Relaxed structures: Ba2NiN2

In Ba2NiN2, every N atom was replaced by P or As. Each began in the structure of Ba2NiN2, and the atoms and the lattice relaxed within its symmetry.

Ba2NiN2 (I4/mmm), spin-polarized, relaxed in r2SCAN (VASP):
{"group": "I4/mmm", "cell": {"a": 4.098, "c": 12.766}, "sites": [["Ba", "4e", 0, 0, 0.3545], ["N", "4e", 0, 0, 0.1367], ["Ni", "2a", 0, 0, 0]]}

Ba2NiN2 (I4/mmm), spin-polarized, relaxed in PBEsol (GPAW):
{"group": "I4/mmm", "cell": {"a": 4.062, "c": 12.643}, "sites": [["Ba", "4e", 0, 0, 0.3555], ["N", "4e", 0, 0, 0.1376], ["Ni", "2a", 0, 0, 0]]}

Ba2NiP2 (I4/mmm), spin-polarized, relaxed in PBEsol (GPAW):
{"group": "I4/mmm", "cell": {"a": 4.547, "c": 14.542}, "sites": [["Ba", "4e", 0, 0, 0.3623], ["Ni", "2a", 0, 0, 0], ["P", "4e", 0, 0, 0.1439]]}

Ba2NiAs2 (I4/mmm), spin-polarized, unstable to distortion according to a learned potential, relaxed in PBEsol (GPAW):
{"group": "I4/mmm", "cell": {"a": 4.635, "c": 14.88}, "sites": [["As", "4e", 0, 0, 0.1475], ["Ba", "4e", 0, 0, 0.3641], ["Ni", "2a", 0, 0, 0]]}
